Relaxed structures: Sr2MgH6

One point defect at a time was put into Sr2MgH6: H vacancy; Sr vacancy; Li interstitial. The perfect cell has 27 atoms. Its lattice was held, and the atoms relaxed.

A neutral H vacancy in Sr2MgH6 (P-3m1), 27-atom cell, spin-polarized, relaxed in PBEsol (VASP):
26
Lattice="5.4121 0 4.1484 -2.7061 4.687 4.1484 -2.7061 -4.687 4.1484" pbc="T T T"
H 0.012 -1.666 3.176
H -1.445 0.833 3.176
H 1.446 0.903 3.19
Mg 0.009 0.005 4.179
H -2.689 -3.015 5.139
H 3.961 -0.835 5.123
H -1.261 3.863 5.137
Sr 0.001 -3.136 5.231
H -1.442 -0.847 5.161
H 1.456 -0.845 5.157
Sr -2.705 1.565 5.239
H -0.026 1.677 5.154
Sr 2.705 1.548 5.267
Sr -2.754 -1.571 7.205
Sr 2.759 -1.568 7.208
Sr -0.006 3.117 7.211
H 1.255 -3.783 7.318
H -3.963 0.838 7.302
H -1.459 0.853 7.309
H 1.457 0.855 7.311
H 2.7 3.021 7.307
Mg 2.697 -4.676 8.292
Mg -0.001 -0.013 8.251
H -1.434 -0.887 9.234
H 1.426 -0.897 9.223
H 0.005 1.652 9.273

A neutral Sr vacancy in Sr2MgH6 (P-3m1), 27-atom cell, relaxed in PBEsol (VASP):
{"group": "R3", "cell": {"a": 9.374, "c": 12.445}, "sites": [["H", "9b", 0.001, 0.1694, 0.426], ["H", "9b", 0.0154, 0.1613, 0.7438], ["H", "9b", 0.0281, 0.5292, 0.5834], ["H", "9b", 0.1542, 0.8203, 0.5864], ["H", "9b", 0.1573, 0.7917, 0.2645], ["H", "9b", 0.1632, 0.0018, 0.0698], ["Mg", "9b", 0.0039, 0.3231, 0.3221], ["Sr", "3a", 0, 0, 0.5796], ["Sr", "3a", 0, 0, 0.911], ["Sr", "9b", 0.0038, 0.6839, 0.0918]]}

A neutral Li interstitial in Sr2MgH6 (P-3m1), 27-atom cell, spin-polarized, relaxed in PBEsol (VASP):
{"group": "R-3", "cell": {"a": 9.374, "c": 12.445}, "sites": [["H", "18f", 0.0005, 0.1783, 0.4188], ["H", "18f", 0.0027, 0.1642, 0.0906], ["H", "18f", 0.009, 0.193, 0.7491], ["Li", "3a", 0, 0, 0], ["Mg", "3b", 0, 0, 0.5], ["Mg", "6c", 0, 0, 0.2035], ["Sr", "18f", 0.0004, 0.6594, 0.7474]]}
